Relaxed structures: NbB2

Biaxial strain was applied to NbB2 in the (10-10) plane. Positive strain is tensile. The atoms and the rest of the lattice relaxed, so that the only stress is the imposed one.

NbB2 (P6/mmm), relaxed in PBEsol+SOC (our DFT code):
{"group": "P6/mmm", "cell": {"a": 3.097, "c": 3.286}, "sites": [["B", "2d", "1/3", "2/3", 0.5], ["Nb", "1a", 0, 0, 0]]}

NbB2 (P6/mmm), relaxed in vdW-DF3-opt2 (Quantum ESPRESSO):
{"group": "P6/mmm", "cell": {"a": 3.104, "c": 3.322}, "sites": [["B", "2d", "1/3", "2/3", 0.5], ["Nb", "1a", 0, 0, 0]]}

NbB2 (P6/mmm), -1.6% biaxial strain in the (10-10) plane, relaxed in r2SCAN (our DFT code):
{"group": "Cmmm", "cell": {"a": 3.053, "b": 5.42, "c": 3.269}, "sites": [["B", "4j", 0, 0.333, 0.5], ["Nb", "2a", 0, 0, 0]]}

NbB2 (P6/mmm), -1.6% biaxial strain in the (10-10) plane, relaxed in PBEsol (GPAW):
{"group": "Cmmm", "cell": {"a": 3.044, "b": 5.403, "c": 3.229}, "sites": [["B", "4j", 0, 0.3332, 0.5], ["Nb", "2a", 0, 0, 0]]}

NbB2 (P6/mmm), -1.6% biaxial strain in the (10-10) plane, relaxed in PBEsol+SOC (our DFT code):
{"group": "Cmmm", "cell": {"a": 3.047, "b": 5.409, "c": 3.233}, "sites": [["B", "4j", 0, 0.3331, 0.5], ["Nb", "2a", 0, 0, 0]]}

NbB2 (P6/mmm), -1.6% biaxial strain in the (10-10) plane, relaxed in MS2 (GPAW):
{"group": "Cmmm", "cell": {"a": 3.028, "b": 5.374, "c": 3.29}, "sites": [["B", "4j", 0, 0.333, 0.5], ["Nb", "2a", 0, 0, 0]]}

NbB2 (P6/mmm), -1.6% biaxial strain in the (10-10) plane, relaxed in HSE06 (our DFT code):
{"group": "Cmmm", "cell": {"a": 3.044, "b": 5.399, "c": 3.244}, "sites": [["B", "4j", 0, 0.3331, 0.5], ["Nb", "2a", 0, 0, 0]]}

NbB2 (P6/mmm), -1.6% biaxial strain in the (10-10) plane, relaxed in rev-vdW-DF2 (CP2K):
{"group": "Cmmm", "cell": {"a": 3.054, "b": 5.424, "c": 3.293}, "sites": [["B", "4j", 0, 0.3329, 0.5], ["Nb", "2a", 0, 0, 0]]}

NbB2 (P6/mmm), -0.8% biaxial strain in the (10-10) plane, relaxed in r2SCAN (our DFT code):
{"group": "Cmmm", "cell": {"a": 3.078, "b": 5.396, "c": 3.295}, "sites": [["B", "4j", 0, 0.3332, 0.5], ["Nb", "2a", 0, 0, 0]]}

NbB2 (P6/mmm), -0.8% biaxial strain in the (10-10) plane, relaxed in PBEsol (GPAW):
{"group": "Cmmm", "cell": {"a": 3.069, "b": 5.38, "c": 3.255}, "sites": [["B", "4j", 0, 0.3333, 0.5], ["Nb", "2a", 0, 0, 0]]}

NbB2 (P6/mmm), -0.8% biaxial strain in the (10-10) plane, relaxed in PBEsol+SOC (our DFT code):
{"group": "Cmmm", "cell": {"a": 3.072, "b": 5.386, "c": 3.259}, "sites": [["B", "4j", 0, 0.3333, 0.5], ["Nb", "2a", 0, 0, 0]]}

NbB2 (P6/mmm), -0.8% biaxial strain in the (10-10) plane, relaxed in MS2 (GPAW):
{"group": "Cmmm", "cell": {"a": 3.052, "b": 5.35, "c": 3.317}, "sites": [["B", "4j", 0, 0.3332, 0.5], ["Nb", "2a", 0, 0, 0]]}

NbB2 (P6/mmm), -0.8% biaxial strain in the (10-10) plane, relaxed in HSE06 (our DFT code):
{"group": "Cmmm", "cell": {"a": 3.069, "b": 5.379, "c": 3.27}, "sites": [["B", "4j", 0, 0.3332, 0.5], ["Nb", "2a", 0, 0, 0]]}

NbB2 (P6/mmm), -0.8% biaxial strain in the (10-10) plane, relaxed in rev-vdW-DF2 (CP2K):
{"group": "Cmmm", "cell": {"a": 3.079, "b": 5.398, "c": 3.32}, "sites": [["B", "4j", 0, 0.3332, 0.5], ["Nb", "2a", 0, 0, 0]]}

NbB2 (P6/mmm), +0.8% biaxial strain in the (10-10) plane, relaxed in r2SCAN (our DFT code):
{"group": "Cmmm", "cell": {"a": 3.127, "b": 5.353, "c": 3.349}, "sites": [["B", "4j", 0, 0.3334, 0.5], ["Nb", "2a", 0, 0, 0]]}

NbB2 (P6/mmm), +0.8% biaxial strain in the (10-10) plane, relaxed in PBEsol (GPAW):
{"group": "Cmmm", "cell": {"a": 3.118, "b": 5.337, "c": 3.308}, "sites": [["B", "4j", 0, 0.3333, 0.5], ["Nb", "2a", 0, 0, 0]]}

NbB2 (P6/mmm), +0.8% biaxial strain in the (10-10) plane, relaxed in PBEsol+SOC (our DFT code):
{"group": "Cmmm", "cell": {"a": 3.122, "b": 5.343, "c": 3.312}, "sites": [["B", "4j", 0, 0.3334, 0.5], ["Nb", "2a", 0, 0, 0]]}

NbB2 (P6/mmm), +0.8% biaxial strain in the (10-10) plane, relaxed in MS2 (GPAW):
{"group": "Cmmm", "cell": {"a": 3.102, "b": 5.309, "c": 3.37}, "sites": [["B", "4j", 0, 0.3334, 0.5], ["Nb", "2a", 0, 0, 0]]}

NbB2 (P6/mmm), +0.8% biaxial strain in the (10-10) plane, relaxed in HSE06 (our DFT code):
{"group": "Cmmm", "cell": {"a": 3.118, "b": 5.337, "c": 3.323}, "sites": [["B", "4j", 0, 0.3334, 0.5], ["Nb", "2a", 0, 0, 0]]}

NbB2 (P6/mmm), +0.8% biaxial strain in the (10-10) plane, relaxed in rev-vdW-DF2 (CP2K):
{"group": "Cmmm", "cell": {"a": 3.128, "b": 5.354, "c": 3.373}, "sites": [["B", "4j", 0, 0.3334, 0.5], ["Nb", "2a", 0, 0, 0]]}

NbB2 (P6/mmm), +1.6% biaxial strain in the (10-10) plane, relaxed in r2SCAN (our DFT code):
{"group": "Cmmm", "cell": {"a": 3.152, "b": 5.334, "c": 3.375}, "sites": [["B", "4j", 0, 0.3334, 0.5], ["Nb", "2a", 0, 0, 0]]}

NbB2 (P6/mmm), +1.6% biaxial strain in the (10-10) plane, relaxed in PBEsol (GPAW):
{"group": "Cmmm", "cell": {"a": 3.143, "b": 5.317, "c": 3.334}, "sites": [["B", "4j", 0, 0.3333, 0.5], ["Nb", "2a", 0, 0, 0]]}

NbB2 (P6/mmm), +1.6% biaxial strain in the (10-10) plane, relaxed in PBEsol+SOC (our DFT code):
{"group": "Cmmm", "cell": {"a": 3.146, "b": 5.322, "c": 3.338}, "sites": [["B", "4j", 0, 0.3334, 0.5], ["Nb", "2a", 0, 0, 0]]}

NbB2 (P6/mmm), +1.6% biaxial strain in the (10-10) plane, relaxed in vdW-DF3-opt2 (Quantum ESPRESSO):
{"group": "Cmmm", "cell": {"a": 3.153, "b": 5.334, "c": 3.375}, "sites": [["B", "4j", 0, 0.3333, 0.5], ["Nb", "2a", 0, 0, 0]]}

NbB2 (P6/mmm), +1.6% biaxial strain in the (10-10) plane, relaxed in MS2 (GPAW):
{"group": "Cmmm", "cell": {"a": 3.126, "b": 5.29, "c": 3.397}, "sites": [["B", "4j", 0, 0.3334, 0.5], ["Nb", "2a", 0, 0, 0]]}

NbB2 (P6/mmm), +1.6% biaxial strain in the (10-10) plane, relaxed in HSE06 (our DFT code):
{"group": "Cmmm", "cell": {"a": 3.143, "b": 5.319, "c": 3.349}, "sites": [["B", "4j", 0, 0.3335, 0.5], ["Nb", "2a", 0, 0, 0]]}

NbB2 (P6/mmm), +1.6% biaxial strain in the (10-10) plane, relaxed in rev-vdW-DF2 (CP2K):
{"group": "Cmmm", "cell": {"a": 3.153, "b": 5.333, "c": 3.4}, "sites": [["B", "4j", 0, 0.3334, 0.5], ["Nb", "2a", 0, 0, 0]]}

NbB2 (P6/mmm), +1.6% biaxial strain in the (10-10) plane, other dimensions held, relaxed in r2SCAN (our DFT code):
{"group": "Cmmm", "cell": {"a": 3.152, "b": 5.374, "c": 3.375}, "sites": [["B", "4j", 0, 0.3334, 0.5], ["Nb", "2a", 0, 0, 0]]}

NbB2 (P6/mmm), +1.6% biaxial strain in the (10-10) plane, other dimensions held, relaxed in PBEsol (GPAW):
{"group": "Cmmm", "cell": {"a": 3.143, "b": 5.358, "c": 3.334}, "sites": [["B", "4j", 0, 0.3333, 0.5], ["Nb", "2a", 0, 0, 0]]}

NbB2 (P6/mmm), +1.6% biaxial strain in the (10-10) plane, other dimensions held, relaxed in PBEsol+SOC (our DFT code):
{"group": "Cmmm", "cell": {"a": 3.146, "b": 5.364, "c": 3.338}, "sites": [["B", "4j", 0, 0.3334, 0.5], ["Nb", "2a", 0, 0, 0]]}

NbB2 (P6/mmm), +1.6% biaxial strain in the (10-10) plane, other dimensions held, relaxed in MS2 (GPAW):
{"group": "Cmmm", "cell": {"a": 3.126, "b": 5.329, "c": 3.397}, "sites": [["B", "4j", 0, 0.3334, 0.5], ["Nb", "2a", 0, 0, 0]]}

NbB2 (P6/mmm), +1.6% biaxial strain in the (10-10) plane, other dimensions held, relaxed in HSE06 (our DFT code):
{"group": "Cmmm", "cell": {"a": 3.143, "b": 5.358, "c": 3.349}, "sites": [["B", "4j", 0, 0.3335, 0.5], ["Nb", "2a", 0, 0, 0]]}

NbB2 (P6/mmm), +1.6% biaxial strain in the (10-10) plane, other dimensions held, relaxed in rev-vdW-DF2 (CP2K):
{"group": "Cmmm", "cell": {"a": 3.153, "b": 5.375, "c": 3.4}, "sites": [["B", "4j", 0, 0.3334, 0.5], ["Nb", "2a", 0, 0, 0]]}
